Crystal record: AgCu3As4S4 (Pm)

The starting structure is that of CuAsS (Pnma), with 1/4 of the Cu replaced by Ag in one ordered arrangement.

Structure relaxed by PBEsol in the program GPAW. Relaxed separately: the machine-learned potential PET-OMat-S.

Computing times, on virtual CPUs of a shared server
Method | k-points | One run
PBEsol (GPAW) | 6×9×3 | 2.2 min on 6 CPUs
PET-OMat-S | n/a | under 1 s on 1 CPU
One run is the wall time to compute the 12-atom cell from scratch, at fixed geometry with those k-points, plus any analysis of its bands, orbitals and charges, which differs between methods.

The density of states is a broadened average over interpolated bands, and can be 20% or more from the value at the Fermi level itself. The formation energy's elemental references include the S8 molecule.

data_AgCu3As4S4
_symmetry_space_group_name_H-M 'Pm'
_symmetry_Int_Tables_number 6
_cell_length_a 5.494
_cell_length_b 3.794
_cell_length_c 11.446
_cell_angle_alpha 90
_cell_angle_beta 90.31
_cell_angle_gamma 90
loop_
_atom_site_label
_atom_site_fract_x
_atom_site_fract_y
_atom_site_fract_z
S1 0.7842 0 0.1679
S2 0.6713 0 0.6676
S3 0.17 0.5 0.8231
S4 0.3394 0.5 0.3475
Cu1 0.4453 0.5 0.6763
Cu2 0.9381 0 0.8213
Cu3 0.5586 0 0.3329
As1 0.6547 0 0.9796
As2 0.1496 0.5 0.5229
As3 0.8541 0 0.4874
As4 0.3577 0.5 0.0005
Ag1 0.0771 0.5 0.173

Formation energy (eV/atom): PBEsol gives −0.151, PET-OMat-S gives −0.145
Volume per atom (Å³): PBEsol gives 19.88, PET-OMat-S gives 20.71
Bulk modulus (GPa): PET-OMat-S gives 61
Density of states within 0.4 eV of E_F (states/eV per atom): PBEsol gives 0.11

It has no band gap in PBEsol, and the states at the Fermi level are mainly Cu d, As p and S p. Local-orbital revPBE+D3(BJ) in the program CP2K has no result, as it failed a test of convergence.

At 0 K, PET-OMat-S finds no imaginary vibration in a supercell of 48 atoms.